Relaxed structures: Sc4SbTe4

In Sc4SbTe4, every Sb atom was replaced by P, Nb or Bi. Each began in the structure of Sc4SbTe4, and the atoms and the lattice relaxed within its symmetry.

Sc4SbTe4 (C2/m), relaxed in HSE03:
{"group": "C2/m", "cell": {"a": 13.772, "b": 4.123, "c": 10.159, "beta": 120.11}, "sites": [["Sb", "2a", 0, 0, 0], ["Sc", "4i", 0.0976, 0.5, 0.9016], ["Sc", "4i", 0.1988, 0, 0.3036], ["Te", "4i", 0.0998, 0.5, 0.4005], ["Te", "4i", 0.1977, 0, 0.7976]]}

Sc4PTe4 (C2/m), relaxed in PBEsol:
{"group": "C2/m", "cell": {"a": 13.305, "b": 3.944, "c": 9.805, "beta": 120.3}, "sites": [["P", "2a", 0, 0, 0], ["Sc", "4i", 0.0878, 0.5, 0.9116], ["Sc", "4i", 0.1877, 0, 0.2849], ["Te", "4i", 0.098, 0.5, 0.4066], ["Te", "4i", 0.1912, 0, 0.7949]]}

Sc4PTe4 (C2/m), relaxed in HSE06:
{"group": "C2/m", "cell": {"a": 13.471, "b": 3.999, "c": 9.948, "beta": 120.39}, "sites": [["P", "2a", 0, 0, 0], ["Sc", "4i", 0.0866, 0.5, 0.9111], ["Sc", "4i", 0.1889, 0, 0.2845], ["Te", "4i", 0.1002, 0.5, 0.4033], ["Te", "4i", 0.1933, 0, 0.7987]]}

Sc4NbTe4 (C2/m), relaxed in PBEsol:
{"group": "C2/m", "cell": {"a": 15.439, "b": 3.894, "c": 9.099, "beta": 125.78}, "sites": [["Nb", "2a", 0, 0, 0], ["Sc", "4i", 0.133, 0.5, 0.962], ["Sc", "4i", 0.2452, 0.5, 0.6702], ["Te", "4i", 0.1005, 0.5, 0.2817], ["Te", "4i", 0.1363, 0, 0.7292]]}

Sc4NbTe4 (C2/m), relaxed in HSE06:
{"group": "C2/m", "cell": {"a": 15.477, "b": 3.93, "c": 9.372, "beta": 125.43}, "sites": [["Nb", "2a", 0, 0, 0], ["Sc", "4i", 0.1279, 0.5, 0.3036], ["Sc", "4i", 0.2493, 0.5, 0.8204], ["Te", "4i", 0.1024, 0.5, 0.9207], ["Te", "4i", 0.1415, 0, 0.5508]]}

Sc4BiTe4 (C2/m), relaxed in PBEsol:
{"group": "C2/m", "cell": {"a": 13.661, "b": 4.089, "c": 10.062, "beta": 120.0}, "sites": [["Bi", "2a", 0, 0, 0], ["Sc", "4i", 0.1027, 0.5, 0.9003], ["Sc", "4i", 0.2003, 0, 0.3097], ["Te", "4i", 0.0962, 0.5, 0.4016], ["Te", "4i", 0.1972, 0, 0.7925]]}

Sc4BiTe4 (C2/m), relaxed in HSE03:
{"group": "C2/m", "cell": {"a": 13.855, "b": 4.146, "c": 10.212, "beta": 120.09}, "sites": [["Bi", "2a", 0, 0, 0], ["Sc", "4i", 0.1003, 0.5, 0.8992], ["Sc", "4i", 0.201, 0, 0.3077], ["Te", "4i", 0.0997, 0.5, 0.3996], ["Te", "4i", 0.199, 0, 0.7975]]}

Sc4BiTe4 (C2/m), relaxed in HSE06:
{"group": "C2/m", "cell": {"a": 13.844, "b": 4.143, "c": 10.204, "beta": 120.1}, "sites": [["Bi", "2a", 0, 0, 0], ["Sc", "4i", 0.1002, 0.5, 0.8993], ["Sc", "4i", 0.2009, 0, 0.3076], ["Te", "4i", 0.0997, 0.5, 0.3996], ["Te", "4i", 0.1989, 0, 0.7975]]}

Sc4NbTe4 (C2/m), held on the lattice of Sc4SbTe4, relaxed in r2SCAN:
{"group": "C2/m", "cell": {"a": 13.818, "b": 4.138, "c": 10.19, "beta": 120.06}, "sites": [["Nb", "2a", 0, 0, 0], ["Sc", "4i", 0.0925, 0.5, 0.796], ["Sc", "4i", 0.1413, 0, 0.3048], ["Te", "4i", 0.1186, 0.5, 0.4866], ["Te", "4i", 0.1827, 0.5, 0.1166]]}

Sc4NbTe4 (C2/m), held on the lattice of Sc4SbTe4, relaxed in PBEsol:
{"group": "C2/m", "cell": {"a": 13.575, "b": 4.066, "c": 10.005, "beta": 120.01}, "sites": [["Nb", "2a", 0, 0, 0], ["Sc", "4i", 0.0977, 0.5, 0.793], ["Sc", "4i", 0.1405, 0, 0.3063], ["Te", "4i", 0.1183, 0.5, 0.4915], ["Te", "4i", 0.1838, 0.5, 0.1174]]}

Sc4NbTe4 (C2/m), held on the lattice of Sc4SbTe4, relaxed in HSE06:
{"group": "C2/m", "cell": {"a": 13.76, "b": 4.12, "c": 10.152, "beta": 120.11}, "sites": [["Nb", "2a", 0, 0, 0], ["Sc", "4i", 0.0894, 0.5, 0.7993], ["Sc", "4i", 0.142, 0, 0.306], ["Te", "4i", 0.1186, 0.5, 0.4883], ["Te", "4i", 0.1824, 0.5, 0.1187]]}
